Relaxed structures: In4GaBAs6

In In4GaBAs6, every As atom was replaced by P or Sb. Each began in the structure of In4GaBAs6, and the atoms and the lattice relaxed within its symmetry.

In4GaBAs6 (Cm), relaxed in PBEsol (VASP) (doubtful: the result may have an error that comes from the set-up or the analysis):
{"group": "Cm", "cell": {"a": 18.161, "b": 4.078, "c": 8.155, "beta": 103.06}, "sites": [["As", "2a", 0.067, 0, 0.2554], ["As", "2a", 0.0671, 0, 0.8112], ["As", "2a", 0.2436, 0.5, 0.6248], ["As", "2a", 0.2559, 0.5, 0.1243], ["As", "2a", 0.423, 0, 0.4666], ["As", "2a", 0.4414, 0, 0.9668], ["B", "2a", 0.0036, 0, 0.9998], ["Ga", "2a", 0.4986, 0.5, 0.5009], ["In", "2a", 0.1581, 0.5, 0.8411], ["In", "2a", 0.1602, 0.5, 0.3171], ["In", "2a", 0.3365, 0, 0.682], ["In", "2a", 0.3451, 0, 0.1601]]}

In4GaBAs6 (Cm), relaxed in LDA (CP2K) (doubtful: the result may have an error that comes from the set-up or the analysis):
{"group": "Cm", "cell": {"a": 18.026, "b": 4.051, "c": 8.095, "beta": 103.07}, "sites": [["As", "2a", 0.0586, 0.5, 0.0332], ["As", "2a", 0.0771, 0.5, 0.5336], ["As", "2a", 0.2442, 0, 0.8758], ["As", "2a", 0.2564, 0, 0.375], ["As", "2a", 0.433, 0.5, 0.7443], ["As", "2a", 0.433, 0.5, 0.189], ["B", "2a", 0.4963, 0.5, 0.0002], ["Ga", "2a", 0.0015, 0, 0.4992], ["In", "2a", 0.155, 0.5, 0.8401], ["In", "2a", 0.1635, 0.5, 0.318], ["In", "2a", 0.3398, 0, 0.6827], ["In", "2a", 0.342, 0, 0.1589]]}

In4GaBP6 (Cm), unstable to distortion according to a learned potential, relaxed in PBEsol (VASP) (doubtful: the result may have an error that comes from the set-up or the analysis):
{"group": "Cm", "cell": {"a": 17.491, "b": 3.92, "c": 7.835, "beta": 103.04}, "sites": [["B", "2a", 0.0039, 0, 0.0001], ["Ga", "2a", 0.4988, 0.5, 0.5013], ["In", "2a", 0.1575, 0.5, 0.8407], ["In", "2a", 0.1597, 0.5, 0.3168], ["In", "2a", 0.3371, 0, 0.6817], ["In", "2a", 0.3453, 0, 0.1603], ["P", "2a", 0.066, 0, 0.2531], ["P", "2a", 0.066, 0, 0.8128], ["P", "2a", 0.2435, 0.5, 0.6248], ["P", "2a", 0.2558, 0.5, 0.1241], ["P", "2a", 0.4241, 0, 0.4668], ["P", "2a", 0.4422, 0, 0.9674]]}

In4GaBP6 (Cm), unstable to distortion according to a learned potential, relaxed in LDA (CP2K) (doubtful: the result may have an error that comes from the set-up or the analysis):
{"group": "Cm", "cell": {"a": 17.385, "b": 3.896, "c": 7.785, "beta": 103.03}, "sites": [["B", "2a", 0.004, 0, 0.0002], ["Ga", "2a", 0.4988, 0.5, 0.5013], ["In", "2a", 0.1575, 0.5, 0.8406], ["In", "2a", 0.1598, 0.5, 0.3169], ["In", "2a", 0.337, 0, 0.6817], ["In", "2a", 0.3452, 0, 0.1603], ["P", "2a", 0.0661, 0, 0.8127], ["P", "2a", 0.0661, 0, 0.2535], ["P", "2a", 0.2436, 0.5, 0.6248], ["P", "2a", 0.2558, 0.5, 0.124], ["P", "2a", 0.424, 0, 0.4668], ["P", "2a", 0.4421, 0, 0.9674]]}

In4GaBSb6 (Cm), relaxed in PBEsol (VASP) (doubtful: the result may have an error that comes from the set-up or the analysis):
{"group": "Cm", "cell": {"a": 19.468, "b": 4.39, "c": 8.776, "beta": 103.1}, "sites": [["B", "2a", 0.4978, 0.5, 0.0008], ["Ga", "2a", 0.0008, 0, 0.4992], ["In", "2a", 0.1555, 0.5, 0.8399], ["In", "2a", 0.1639, 0.5, 0.3182], ["In", "2a", 0.3391, 0, 0.6817], ["In", "2a", 0.3414, 0, 0.1594], ["Sb", "2a", 0.06, 0.5, 0.0337], ["Sb", "2a", 0.0782, 0.5, 0.5342], ["Sb", "2a", 0.2443, 0, 0.8762], ["Sb", "2a", 0.256, 0, 0.3747], ["Sb", "2a", 0.4314, 0.5, 0.7418], ["Sb", "2a", 0.4315, 0.5, 0.1904]]}

In4GaBSb6 (Cm), relaxed in LDA (CP2K) (doubtful: the result may have an error that comes from the set-up or the analysis):
{"group": "Cm", "cell": {"a": 19.299, "b": 4.354, "c": 8.704, "beta": 103.1}, "sites": [["B", "2a", 0.0025, 0, 0.9994], ["Ga", "2a", 0.4992, 0.5, 0.5008], ["In", "2a", 0.1587, 0.5, 0.8401], ["In", "2a", 0.161, 0.5, 0.3189], ["In", "2a", 0.3361, 0, 0.6811], ["In", "2a", 0.3441, 0, 0.1605], ["Sb", "2a", 0.0687, 0, 0.8092], ["Sb", "2a", 0.0689, 0, 0.259], ["Sb", "2a", 0.2442, 0.5, 0.6254], ["Sb", "2a", 0.2554, 0.5, 0.1237], ["Sb", "2a", 0.4218, 0, 0.4655], ["Sb", "2a", 0.4394, 0, 0.9663]]}

In4GaBP6 (Cm), held on the lattice of In4GaBAs6, relaxed in r2SCAN (VASP) (doubtful: the result may have an error that comes from the set-up or the analysis):
{"group": "Cm", "cell": {"a": 18.21, "b": 4.097, "c": 8.184, "beta": 103.04}, "sites": [["B", "2a", 0.007, 0, 0.0018], ["Ga", "2a", 0.4963, 0.5, 0.5022], ["In", "2a", 0.1584, 0.5, 0.842], ["In", "2a", 0.16, 0.5, 0.3157], ["In", "2a", 0.3367, 0, 0.68], ["In", "2a", 0.3442, 0, 0.1606], ["P", "2a", 0.0675, 0, 0.2515], ["P", "2a", 0.0675, 0, 0.8155], ["P", "2a", 0.2437, 0.5, 0.6245], ["P", "2a", 0.2555, 0.5, 0.1239], ["P", "2a", 0.4232, 0, 0.4652], ["P", "2a", 0.4399, 0, 0.9671]]}

In4GaBP6 (Cm), held on the lattice of In4GaBAs6, relaxed in PBEsol (VASP) (doubtful: the result may have an error that comes from the set-up or the analysis):
{"group": "Cm", "cell": {"a": 18.129, "b": 4.082, "c": 8.165, "beta": 103.1}, "sites": [["B", "2a", 0.0066, 0, 0.0016], ["Ga", "2a", 0.4963, 0.5, 0.5017], ["In", "2a", 0.1581, 0.5, 0.8423], ["In", "2a", 0.16, 0.5, 0.3154], ["In", "2a", 0.3368, 0, 0.681], ["In", "2a", 0.3446, 0, 0.16], ["P", "2a", 0.067, 0, 0.816], ["P", "2a", 0.0671, 0, 0.2506], ["P", "2a", 0.2435, 0.5, 0.6249], ["P", "2a", 0.2558, 0.5, 0.1238], ["P", "2a", 0.4229, 0, 0.4652], ["P", "2a", 0.4412, 0, 0.9676]]}

In4GaBP6 (Cm), held on the lattice of In4GaBAs6, relaxed in LDA (CP2K) (doubtful: the result may have an error that comes from the set-up or the analysis):
{"group": "Cm", "cell": {"a": 17.994, "b": 4.054, "c": 8.105, "beta": 103.1}, "sites": [["B", "2a", 0.0065, 0, 0.0015], ["Ga", "2a", 0.4966, 0.5, 0.5015], ["In", "2a", 0.1581, 0.5, 0.8422], ["In", "2a", 0.16, 0.5, 0.3157], ["In", "2a", 0.3368, 0, 0.6807], ["In", "2a", 0.3445, 0, 0.1602], ["P", "2a", 0.0671, 0, 0.8156], ["P", "2a", 0.0672, 0, 0.2511], ["P", "2a", 0.2436, 0.5, 0.625], ["P", "2a", 0.2557, 0.5, 0.1239], ["P", "2a", 0.4229, 0, 0.4652], ["P", "2a", 0.441, 0, 0.9675]]}
